Relaxed structures: HfTiO4

In HfTiO4, every Hf atom was replaced by Ge or Zr. Each began in the structure of HfTiO4, and the atoms and the lattice relaxed within its symmetry.

HfTiO4 (Pmc21), relaxed in r2SCAN:
{"group": "Pmc2_1", "cell": {"a": 3.86, "b": 9.329, "c": 6.132}, "sites": [["Hf", "2b", 0.5, 0.3772, 0.9967], ["O", "2a", 0, 0.002, 0.2529], ["O", "2a", 0, 0.3139, 0.0348], ["O", "2b", 0.5, 0.1492, 0.9889], ["O", "2b", 0.5, 0.4745, 0.7211], ["Ti", "2a", 0, 0.1032, 0.0056]]}

HfTiO4 (Pmc21), relaxed in HSE06:
{"group": "Pmc2_1", "cell": {"a": 3.872, "b": 9.279, "c": 6.157}, "sites": [["Hf", "2b", 0.5, 0.376, 0.9959], ["O", "2a", 0, 0.0016, 0.2539], ["O", "2a", 0, 0.3116, 0.0217], ["O", "2b", 0.5, 0.147, 0.9952], ["O", "2b", 0.5, 0.4817, 0.7276], ["Ti", "2a", 0, 0.1013, 0.0057]]}

GeTiO4 (Pmc21), relaxed in HSE06 (doubtful: it relaxed to a cell whose proportions differ from the given one's by over 8%):
{"group": "Pmc2_1", "cell": {"a": 3.704, "b": 8.496, "c": 5.473}, "sites": [["Ge", "2b", 0.5, 0.3977, 0.9451], ["O", "2a", 0, 0.047, 0.3617], ["O", "2a", 0, 0.3497, 0.9839], ["O", "2b", 0.5, 0.184, 0.0199], ["O", "2b", 0.5, 0.4347, 0.6311], ["Ti", "2a", 0, 0.123, 0.0582]]}

ZrTiO4 (Pmc21), relaxed in HSE06:
{"group": "Pmc2_1", "cell": {"a": 3.874, "b": 9.317, "c": 6.158}, "sites": [["O", "2a", 0, 0.0013, 0.2528], ["O", "2a", 0, 0.3099, 0.0279], ["O", "2b", 0.5, 0.1462, 0.9926], ["O", "2b", 0.5, 0.479, 0.725], ["Ti", "2a", 0, 0.101, 0.0059], ["Zr", "2b", 0.5, 0.3756, 0.9959]]}

GeTiO4 (Pmma), held on the lattice of HfTiO4, relaxed in r2SCAN:
{"group": "Pmma", "cell": {"a": 6.131, "b": 3.86, "c": 9.332}, "sites": [["Ge", "2f", 0.25, 0.5, 0.6036], ["O", "2a", 0, 0, 0], ["O", "2d", 0, 0.5, 0.5], ["O", "2e", 0.25, 0, 0.6631], ["O", "2f", 0.25, 0.5, 0.8128], ["Ti", "2e", 0.25, 0, 0.8825]]}

GeTiO4 (Pmma), held on the lattice of HfTiO4, relaxed in PBEsol:
{"group": "Pmma", "cell": {"a": 6.124, "b": 3.849, "c": 9.315}, "sites": [["Ge", "2f", 0.25, 0.5, 0.6042], ["O", "2a", 0, 0, 0], ["O", "2d", 0, 0.5, 0.5], ["O", "2e", 0.25, 0, 0.6651], ["O", "2f", 0.25, 0.5, 0.8152], ["Ti", "2e", 0.25, 0, 0.8838]]}

GeTiO4 (Pmma), held on the lattice of HfTiO4, relaxed in HSE06:
{"group": "Pmma", "cell": {"a": 6.154, "b": 3.872, "c": 9.278}, "sites": [["Ge", "2f", 0.25, 0.5, 0.6043], ["O", "2a", 0, 0, 0], ["O", "2d", 0, 0.5, 0.5], ["O", "2e", 0.25, 0, 0.6646], ["O", "2f", 0.25, 0.5, 0.8133], ["Ti", "2e", 0.25, 0, 0.8833]]}
